Relaxed structures: TaNb2N3

Hydrostatic pressure was applied to TaNb2N3. The atoms and the lattice relaxed at each pressure.

TaNb2N3 (Immm), at 1.5 GPa, relaxed in r2SCAN (VASP):
{"group": "Immm", "cell": {"a": 3.107, "b": 4.395, "c": 9.408}, "sites": [["N", "2a", 0, 0, 0], ["N", "4i", 0, 0, 0.3436], ["Nb", "4j", 0, 0.5, 0.3228], ["Ta", "2d", 0, 0.5, 0]]}

TaNb2N3 (Immm), at 1.5 GPa, relaxed in PBEsol (VASP):
{"group": "Immm", "cell": {"a": 3.093, "b": 4.372, "c": 9.283}, "sites": [["N", "2a", 0, 0, 0], ["N", "4i", 0, 0, 0.3391], ["Nb", "4j", 0, 0.5, 0.3278], ["Ta", "2d", 0, 0.5, 0]]}

TaNb2N3 (Immm), at 3 GPa, relaxed in r2SCAN (VASP):
{"group": "Immm", "cell": {"a": 3.103, "b": 4.389, "c": 9.388}, "sites": [["N", "2a", 0, 0, 0], ["N", "4i", 0, 0, 0.3433], ["Nb", "4j", 0, 0.5, 0.3232], ["Ta", "2d", 0, 0.5, 0]]}

TaNb2N3 (Immm), at 3 GPa, relaxed in PBEsol (VASP):
{"group": "Immm", "cell": {"a": 3.09, "b": 4.365, "c": 9.269}, "sites": [["N", "2a", 0, 0, 0], ["N", "4i", 0, 0, 0.3389], ["Nb", "4j", 0, 0.5, 0.3279], ["Ta", "2d", 0, 0.5, 0]]}

TaNb2N3 (Immm), at 6 GPa, relaxed in PBEsol (VASP):
{"group": "Immm", "cell": {"a": 3.081, "b": 4.353, "c": 9.241}, "sites": [["N", "2a", 0, 0, 0], ["N", "4i", 0, 0, 0.3387], ["Nb", "4j", 0, 0.5, 0.3282], ["Ta", "2d", 0, 0.5, 0]]}
